Relaxed structures: NbVW

Shear strain was applied to NbVW between [0001] and [1-100]. The strain is the decrease of the right angle between them, in hundredths of a radian. Only the atoms relaxed in the strained cells.

NbVW (P-3m1), relaxed in BEEF-vdW (VASP):
{"group": "P-3m1", "cell": {"a": 4.483, "c": 5.484}, "sites": [["Nb", "2d", "1/3", "2/3", 0.1733], ["V", "2d", "1/3", "2/3", 0.6616], ["W", "1a", 0, 0, 0], ["W", "1b", 0, 0, 0.5]]}

NbVW (P-3m1), relaxed in r2SCAN+SOC (our DFT code):
{"group": "P-3m1", "cell": {"a": 4.461, "c": 5.452}, "sites": [["Nb", "2d", "1/3", "2/3", 0.1731], ["V", "2d", "1/3", "2/3", 0.6607], ["W", "1a", 0, 0, 0], ["W", "1b", 0, 0, 0.5]]}

NbVW (P-3m1), relaxed in HSE06 (our DFT code):
{"group": "P-3m1", "cell": {"a": 4.411, "c": 5.526}, "sites": [["Nb", "2d", "1/3", "2/3", 0.1725], ["V", "2d", "1/3", "2/3", 0.6589], ["W", "1a", 0, 0, 0], ["W", "1b", 0, 0, 0.5]]}

NbVW (P-3m1), relaxed in LDA (SIESTA):
{"group": "P-3m1", "cell": {"a": 4.401, "c": 5.394}, "sites": [["Nb", "2d", "1/3", "2/3", 0.1733], ["V", "2d", "1/3", "2/3", 0.6607], ["W", "1a", 0, 0, 0], ["W", "1b", 0, 0, 0.5]]}

NbVW (P-3m1), +1.8% shear strain between [0001] and [1-100], relaxed in r2SCAN (our DFT code):
{"group": "C2/m", "cell": {"a": 7.719, "b": 4.457, "c": 5.467, "beta": 91.03}, "sites": [["Nb", "4i", 0.167, 0.5, 0.1728], ["V", "4i", 0.1659, 0.5, 0.6601], ["W", "2a", 0, 0, 0], ["W", "2c", 0, 0, 0.5]]}

NbVW (P-3m1), +1.8% shear strain between [0001] and [1-100], relaxed in PBEsol (our DFT code):
{"group": "C2/m", "cell": {"a": 7.669, "b": 4.427, "c": 5.422, "beta": 91.03}, "sites": [["Nb", "4i", 0.167, 0.5, 0.1732], ["V", "4i", 0.166, 0.5, 0.661], ["W", "2a", 0, 0, 0], ["W", "2c", 0, 0, 0.5]]}

NbVW (P-3m1), +1.8% shear strain between [0001] and [1-100], relaxed in BEEF-vdW (VASP):
{"group": "C2/m", "cell": {"a": 7.766, "b": 4.483, "c": 5.484, "beta": 91.03}, "sites": [["Nb", "4i", 0.167, 0.5, 0.1734], ["V", "4i", 0.166, 0.5, 0.6616], ["W", "2a", 0, 0, 0], ["W", "2c", 0, 0, 0.5]]}

NbVW (P-3m1), +1.8% shear strain between [0001] and [1-100], relaxed in r2SCAN+SOC (our DFT code):
{"group": "C2/m", "cell": {"a": 7.728, "b": 4.461, "c": 5.452, "beta": 91.03}, "sites": [["Nb", "4i", 0.167, 0.5, 0.1731], ["V", "4i", 0.1659, 0.5, 0.6607], ["W", "2a", 0, 0, 0], ["W", "2c", 0, 0, 0.5]]}

NbVW (P-3m1), +1.8% shear strain between [0001] and [1-100], relaxed in HSE06 (our DFT code):
{"group": "C2/m", "cell": {"a": 7.644, "b": 4.413, "c": 5.522, "beta": 91.03}, "sites": [["Nb", "4i", 0.1674, 0.5, 0.1724], ["V", "4i", 0.1654, 0.5, 0.6588], ["W", "2a", 0, 0, 0], ["W", "2c", 0, 0, 0.5]]}

NbVW (P-3m1), +1.8% shear strain between [0001] and [1-100], relaxed in HISS (our DFT code) (doubtful: it relaxed to a cell whose proportions differ from the given one's by over 8%):
{"group": "C2/m", "cell": {"a": 7.485, "b": 4.321, "c": 5.76, "beta": 91.04}, "sites": [["Nb", "4i", 0.1674, 0.5, 0.1724], ["V", "4i", 0.1661, 0.5, 0.6585], ["W", "2a", 0, 0, 0], ["W", "2c", 0, 0, 0.5]]}

NbVW (P-3m1), +1.8% shear strain between [0001] and [1-100], relaxed in LDA (SIESTA):
{"group": "C2/m", "cell": {"a": 7.623, "b": 4.401, "c": 5.395, "beta": 91.03}, "sites": [["Nb", "4i", 0.167, 0.5, 0.1733], ["V", "4i", 0.166, 0.5, 0.6606], ["W", "2a", 0, 0, 0], ["W", "2c", 0, 0, 0.5]]}

NbVW (P-3m1), +3.6% shear strain between [0001] and [1-100], relaxed in r2SCAN (our DFT code):
{"group": "C2/m", "cell": {"a": 7.72, "b": 4.457, "c": 5.467, "beta": 92.06}, "sites": [["Nb", "4i", 0.1673, 0.5, 0.1729], ["V", "4i", 0.1652, 0.5, 0.6602], ["W", "2a", 0, 0, 0], ["W", "2c", 0, 0, 0.5]]}

NbVW (P-3m1), +3.6% shear strain between [0001] and [1-100], relaxed in PBEsol (our DFT code):
{"group": "C2/m", "cell": {"a": 7.67, "b": 4.427, "c": 5.422, "beta": 92.06}, "sites": [["Nb", "4i", 0.1673, 0.5, 0.1732], ["V", "4i", 0.1655, 0.5, 0.661], ["W", "2a", 0, 0, 0], ["W", "2c", 0, 0, 0.5]]}

NbVW (P-3m1), +3.6% shear strain between [0001] and [1-100], relaxed in BEEF-vdW (VASP):
{"group": "C2/m", "cell": {"a": 7.767, "b": 4.483, "c": 5.485, "beta": 92.06}, "sites": [["Nb", "4i", 0.1673, 0.5, 0.1734], ["V", "4i", 0.1654, 0.5, 0.6617], ["W", "2a", 0, 0, 0], ["W", "2c", 0, 0, 0.5]]}

NbVW (P-3m1), +3.6% shear strain between [0001] and [1-100], relaxed in r2SCAN+SOC (our DFT code):
{"group": "C2/m", "cell": {"a": 7.728, "b": 4.461, "c": 5.453, "beta": 92.06}, "sites": [["Nb", "4i", 0.1674, 0.5, 0.1732], ["V", "4i", 0.1652, 0.5, 0.6609], ["W", "2a", 0, 0, 0], ["W", "2c", 0, 0, 0.5]]}

NbVW (P-3m1), +3.6% shear strain between [0001] and [1-100], relaxed in HSE06 (our DFT code):
{"group": "C2/m", "cell": {"a": 7.645, "b": 4.413, "c": 5.523, "beta": 92.06}, "sites": [["Nb", "4i", 0.168, 0.5, 0.1724], ["V", "4i", 0.1642, 0.5, 0.6587], ["W", "2a", 0, 0, 0], ["W", "2c", 0, 0, 0.5]]}

NbVW (P-3m1), +3.6% shear strain between [0001] and [1-100], relaxed in HISS (our DFT code) (doubtful: it relaxed to a cell whose proportions differ from the given one's by over 8%):
{"group": "C2/m", "cell": {"a": 7.486, "b": 4.321, "c": 5.761, "beta": 92.07}, "sites": [["Nb", "4i", 0.168, 0.5, 0.1723], ["V", "4i", 0.1656, 0.5, 0.6583], ["W", "2a", 0, 0, 0], ["W", "2c", 0, 0, 0.5]]}

NbVW (P-3m1), +3.6% shear strain between [0001] and [1-100], relaxed in LDA (SIESTA):
{"group": "C2/m", "cell": {"a": 7.624, "b": 4.401, "c": 5.395, "beta": 92.06}, "sites": [["Nb", "4i", 0.1673, 0.5, 0.1733], ["V", "4i", 0.1655, 0.5, 0.6606], ["W", "2a", 0, 0, 0], ["W", "2c", 0, 0, 0.5]]}

NbVW (P-3m1), +5.4% shear strain between [0001] and [1-100], relaxed in r2SCAN (our DFT code):
{"group": "C2/m", "cell": {"a": 7.722, "b": 4.457, "c": 5.468, "beta": 93.09}, "sites": [["Nb", "4i", 0.1676, 0.5, 0.1729], ["V", "4i", 0.1647, 0.5, 0.6604], ["W", "2a", 0, 0, 0], ["W", "2c", 0, 0, 0.5]]}

NbVW (P-3m1), +5.4% shear strain between [0001] and [1-100], relaxed in PBEsol (our DFT code):
{"group": "C2/m", "cell": {"a": 7.671, "b": 4.427, "c": 5.424, "beta": 93.09}, "sites": [["Nb", "4i", 0.1676, 0.5, 0.1733], ["V", "4i", 0.1651, 0.5, 0.6612], ["W", "2a", 0, 0, 0], ["W", "2c", 0, 0, 0.5]]}

NbVW (P-3m1), +5.4% shear strain between [0001] and [1-100], relaxed in BEEF-vdW (VASP):
{"group": "C2/m", "cell": {"a": 7.768, "b": 4.483, "c": 5.486, "beta": 93.09}, "sites": [["Nb", "4i", 0.1676, 0.5, 0.1735], ["V", "4i", 0.165, 0.5, 0.6618], ["W", "2a", 0, 0, 0], ["W", "2c", 0, 0, 0.5]]}

NbVW (P-3m1), +5.4% shear strain between [0001] and [1-100], relaxed in r2SCAN+SOC (our DFT code):
{"group": "C2/m", "cell": {"a": 7.73, "b": 4.461, "c": 5.454, "beta": 93.09}, "sites": [["Nb", "4i", 0.1677, 0.5, 0.1733], ["V", "4i", 0.1647, 0.5, 0.6611], ["W", "2a", 0, 0, 0], ["W", "2c", 0, 0, 0.5]]}

NbVW (P-3m1), +5.4% shear strain between [0001] and [1-100], relaxed in HSE06 (our DFT code):
{"group": "C2/m", "cell": {"a": 7.646, "b": 4.413, "c": 5.524, "beta": 93.09}, "sites": [["Nb", "4i", 0.1683, 0.5, 0.1724], ["V", "4i", 0.1637, 0.5, 0.6587], ["W", "2a", 0, 0, 0], ["W", "2c", 0, 0, 0.5]]}

NbVW (P-3m1), +5.4% shear strain between [0001] and [1-100], relaxed in HISS (our DFT code) (doubtful: it relaxed to a cell whose proportions differ from the given one's by over 8%):
{"group": "C2/m", "cell": {"a": 7.488, "b": 4.321, "c": 5.762, "beta": 93.1}, "sites": [["Nb", "4i", 0.1684, 0.5, 0.1723], ["V", "4i", 0.1649, 0.5, 0.6583], ["W", "2a", 0, 0, 0], ["W", "2c", 0, 0, 0.5]]}

NbVW (P-3m1), +5.4% shear strain between [0001] and [1-100], relaxed in LDA (SIESTA):
{"group": "C2/m", "cell": {"a": 7.626, "b": 4.401, "c": 5.397, "beta": 93.09}, "sites": [["Nb", "4i", 0.1676, 0.5, 0.1733], ["V", "4i", 0.1652, 0.5, 0.6607], ["W", "2a", 0, 0, 0], ["W", "2c", 0, 0, 0.5]]}
